Relaxed structures: TiIrBi

In TiIrBi, every Bi atom was replaced by P or Sb. Each began in the structure of TiIrBi, and the atoms and the lattice relaxed within its symmetry.

TiIrBi (F-43m), relaxed in PBEsol (VASP):
{"group": "F-43m", "cell": {"a": 6.235}, "sites": [["Bi", "4b", 0, 0, 0.5], ["Ir", "4c", 0.25, 0.25, 0.25], ["Ti", "4a", 0, 0, 0]]}

TiIrBi (F-43m), relaxed in WC (Quantum ESPRESSO):
{"group": "F-43m", "cell": {"a": 6.245}, "sites": [["Bi", "4b", 0, 0, 0.5], ["Ir", "4c", 0.25, 0.25, 0.25], ["Ti", "4a", 0, 0, 0]]}

TiIrP (F-43m), relaxed in PBEsol (VASP):
{"group": "F-43m", "cell": {"a": 5.742}, "sites": [["Ir", "4c", 0.25, 0.25, 0.25], ["P", "4b", 0, 0, 0.5], ["Ti", "4a", 0, 0, 0]]}

TiIrP (F-43m), relaxed in WC (Quantum ESPRESSO):
{"group": "F-43m", "cell": {"a": 5.755}, "sites": [["Ir", "4c", 0.25, 0.25, 0.25], ["P", "4b", 0, 0, 0.5], ["Ti", "4a", 0, 0, 0]]}

TiIrSb (F-43m), relaxed in r2SCAN (VASP):
{"group": "F-43m", "cell": {"a": 6.139}, "sites": [["Ir", "4c", 0.25, 0.25, 0.25], ["Sb", "4b", 0, 0, 0.5], ["Ti", "4a", 0, 0, 0]]}

TiIrSb (F-43m), relaxed in WC (Quantum ESPRESSO):
{"group": "F-43m", "cell": {"a": 6.118}, "sites": [["Ir", "4c", 0.25, 0.25, 0.25], ["Sb", "4b", 0, 0, 0.5], ["Ti", "4a", 0, 0, 0]]}

TiIrSb (F-43m), held on the lattice of TiIrBi, relaxed in r2SCAN (VASP):
{"group": "F-43m", "cell": {"a": 6.272}, "sites": [["Ir", "4c", 0.25, 0.25, 0.25], ["Sb", "4b", 0, 0, 0.5], ["Ti", "4a", 0, 0, 0]]}

TiIrSb (F-43m), held on the lattice of TiIrBi, relaxed in PBEsol (VASP):
{"group": "F-43m", "cell": {"a": 6.235}, "sites": [["Ir", "4c", 0.25, 0.25, 0.25], ["Sb", "4b", 0, 0, 0.5], ["Ti", "4a", 0, 0, 0]]}

TiIrSb (F-43m), held on the lattice of TiIrBi, relaxed in WC (Quantum ESPRESSO):
{"group": "F-43m", "cell": {"a": 6.245}, "sites": [["Ir", "4c", 0.25, 0.25, 0.25], ["Sb", "4b", 0, 0, 0.5], ["Ti", "4a", 0, 0, 0]]}
